Relaxed structures: HfZr5N6

Films of HfZr5N6 with (100) faces were cut to different thicknesses. Each has the bulk's composition, and bare surfaces. The in-plane lattice was held at the bulk's, and all atoms relaxed.

HfZr5N6 (C2/m), relaxed in PBE (VASP):
{"group": "C2/m", "cell": {"a": 14.144, "b": 3.243, "c": 6.483, "beta": 103.24}, "sites": [["Hf", "2a", 0, 0, 0], ["N", "4i", 0.0002, 0.5, 0.7576], ["N", "4i", 0.1633, 0, 0.0818], ["N", "4i", 0.1661, 0, 0.583], ["Zr", "2c", 0, 0, 0.5], ["Zr", "4i", 0.1677, 0.5, 0.3351], ["Zr", "4i", 0.168, 0.5, 0.8329]]}

The (100) surface of HfZr5N6 (C2/m), 6.9 Å film, relaxed in PBE (VASP):
12
Lattice="3.2428 0 0 0 6.4836 0 0 0 17.6259" pbc="T T F"
N 1.621 4.862 6.415
N 1.621 1.62 6.478
Zr 0 3.248 6.651
Zr 0 6.475 6.651
N 0 0.041 8.813
Hf 1.621 1.62 8.813
N 0 3.199 8.813
Zr 1.621 4.862 8.813
Zr 0 3.248 10.975
Zr 0 6.475 10.975
N 1.621 1.62 11.148
N 1.621 4.862 11.211

The (100) surface of HfZr5N6 (C2/m), 13.8 Å film, relaxed in PBE (VASP):
24
Lattice="3.2428 0 0 0 6.4836 0 0 0 24.5105" pbc="T T F"
N 1.621 4.861 6.444
N 1.621 1.623 6.515
Zr 0 3.253 6.653
Zr 0 6.472 6.651
N 0 0.045 8.795
N 0 3.196 8.799
Zr 1.621 4.864 8.847
Hf 1.621 1.619 8.852
N 1.621 1.62 11.122
Zr 0 3.246 11.091
Zr 0 6.477 11.082
N 1.621 4.86 11.164
N 0 6.483 13.347
Zr 1.621 1.614 13.42
N 0 3.239 13.389
Zr 1.621 4.866 13.429
N 1.621 1.663 15.712
Hf 0 3.241 15.659
N 1.621 4.815 15.715
Zr 0 6.479 15.663
Zr 1.621 1.606 17.858
Zr 1.621 4.871 17.86
N 0 3.237 17.996
N 0 6.482 18.067

The (100) surface of HfZr5N6 (C2/m), 20.7 Å film, relaxed in PBE (VASP):
36
Lattice="3.2428 0 0 0 6.4836 0 0 0 31.395" pbc="T T F"
N 1.621 4.861 6.435
N 1.621 1.619 6.517
Zr 0 3.256 6.637
Zr 0 6.466 6.635
N 0 0.045 8.802
Hf 1.621 1.62 8.837
N 0 3.192 8.807
Zr 1.621 4.86 8.823
N 1.621 1.62 11.091
Zr 0 3.242 11.11
N 1.621 4.859 11.133
Zr 0 6.479 11.105
Zr 1.621 1.611 13.402
N 0 3.243 13.426
Zr 1.621 4.87 13.413
N 0 6.479 13.388
N 1.621 1.668 15.694
Hf 0 3.24 15.698
N 1.621 4.811 15.701
Zr 0 6.481 15.698
N 0 0 18.007
Zr 1.621 1.609 17.982
N 0 3.237 17.969
Zr 1.621 4.869 17.993
Zr 0 0.001 20.29
N 1.621 1.621 20.262
Zr 0 3.237 20.285
N 1.621 4.86 20.304
Zr 1.621 1.619 22.572
N 0 3.287 22.588
Hf 1.621 4.86 22.558
N 0 6.434 22.593
Zr 0 0.013 24.76
Zr 0 3.224 24.758
N 1.621 4.86 24.878
N 1.621 1.619 24.96
